Tetragonal Co2Ni3Cu2 from first principles

The starting structure is that of Ni (Fm-3m), with 2/7 of the Ni replaced by Cu and 2/7 of the Ni replaced by Co in one ordered arrangement.

Structure relaxed by PBEsol in a DFT program. Relaxed separately: the machine-learned potential PET-OMat-S and r2SCAN.

Computing times, on virtual CPUs of a shared AMD EPYC server
Method | k-points | One run
PBEsol | 14×14×14 | 3 min on 2 CPUs
r2SCAN | 14×14×14 | 2.2 min on 2 CPUs
PET-OMat-S | n/a | under 1 s on 1 CPU
PBEsol+DMFT (w2dynamics) | 14×14×14 | not given
One run is the wall time to compute the 7-atom cell from scratch, at fixed geometry with those k-points, plus any analysis of its bands, orbitals and charges, which differs between methods. DMFT's k-points and times are for primitive cells, which can have fewer atoms, and one run covers its bands and all the iterations of its loop.

The density of states is a broadened average over interpolated bands, and can be 20% or more from the value at the Fermi level itself. The spins were started parallel, and another order may lie lower.

{"space_group": "I4mm (No. 107)", "abc_angstrom": [2.46, 2.46, 24.63], "angles": [90, 90, 90], "sites": [["Co", "2a", 0, 0, 0.1393], ["Co", "2a", 0, 0, 0.4293], ["Ni", "2a", 0, 0, 0.999], ["Ni", "2a", 0, 0, 0.5708], ["Ni", "2a", 0, 0, 0.8606], ["Cu", "2a", 0, 0, 0.7133], ["Cu", "2a", 0, 0, 0.2877]]}

At 0 K, PBEsol finds no imaginary vibration at the zone centre. In PBEsol it is unstable against its elements.

Property | PBEsol | PET-OMat-S | r2SCAN
Formation energy (eV/atom) | 0.025 | 0.021 | 0.021
Spin moment per atom (μB) | 0.71 | n/a | 0.81
Volume per atom (Å³) | 10.64 | 11.07 | 10.83
Bulk modulus (GPa) | n/a | 178 | n/a
Density of states at E_F (states/eV per atom) | 0.86 | n/a | 0.71
Highest phonon at Γ (cm⁻¹) | 292 | 279 | n/a

It has no band gap in PBEsol, and the states at the Fermi level are mainly Ni d and Co d. Dynamical mean-field theory (PBEsol+DMFT in w2dynamics; U = 7.3 eV and J = 0.88 eV on Co d; U = 8.5 eV and J = 0.93 eV on Ni d) describes the paramagnet at 600 K. Such results depend on U and J. The paramagnet is a metal whose quasiparticles are damped, so its mass enhancement is rough. It has a mass enhancement of 2.5 and unscreened d moments of up to 1.1 μB.